Computed properties of Fe4InAlB4 (Cmmm)

The starting structure is that of Mn2AlB2 (Cmmm), with half of the Al replaced by In and Mn replaced by Fe in one ordered arrangement.

We optimised the atoms and lattice with plane-wave r2SCAN in VASP, keeping the symmetry. For comparison we relaxed it with PBEsol (VASP) and the machine-learned potential PET-OMat-S.

Computing times, on virtual CPUs of a shared Intel Xeon server
Method | k-points | One run
r2SCAN (VASP) | 11×6×11 | not given
r2SCAN (GPAW) | 11×6×11 | 14 min on 8 CPUs
PBEsol (VASP) | 11×6×11 | not given
LAK (VASP) | 11×6×11 | not given
PET-OMat-S | n/a | under 1 s on 1 CPU
One run is the wall time to compute the 10-atom cell from scratch, at fixed geometry with those k-points, plus any analysis of its bands, orbitals and charges, which differs between methods.

r2SCAN tends to overstate a metal's moments. The density of states is a broadened average over interpolated bands, and can be 20% or more from the value at the Fermi level itself. Bulk Fe4InAlB4 was computed with parallel spins. At its relaxed geometry under PBEsol, the lower of two antiparallel starts ends about 20 meV per magnetic atom lower, so the moment, gap and stability given are not the ground state's. That test may not hold for r2SCAN, which finds much larger moments.

Property | Method and value
Formation energy (eV/atom) | r2SCAN gives −0.137, PBEsol gives −0.294, PET-OMat-S gives −0.208
Spin moment per atom (μB) | r2SCAN gives 0.60, PBEsol gives 0.44
Volume per atom (Å³) | r2SCAN gives 9.74, PBEsol gives 9.56, PET-OMat-S gives 9.79
Bulk modulus (GPa) | PET-OMat-S gives 182
Density of states at E_F (states/eV per atom) | r2SCAN gives 0.17, PBEsol gives 0.56

It has no band gap in r2SCAN, and the states at the Fermi level are mainly Fe d.

At 0 K, PET-OMat-S finds no imaginary vibration in a supercell of 20 atoms.

The crystal is orthorhombic (Cmmm). Its primitive cell in extended XYZ format, in Å:
10
Lattice="2.9382 0 0 0 0 5.8192 1.4691 -5.6952 0" pbc="T T T"
B 2.938 -2.418 0
B 1.469 -3.277 0
B 2.938 -2.344 2.91
B 1.469 -3.352 2.91
Al 0 0 2.91
Fe 1.469 -1.741 1.503
Fe 2.938 -3.954 1.503
Fe 1.469 -1.741 4.316
Fe 2.938 -3.954 4.316
In 0 0 0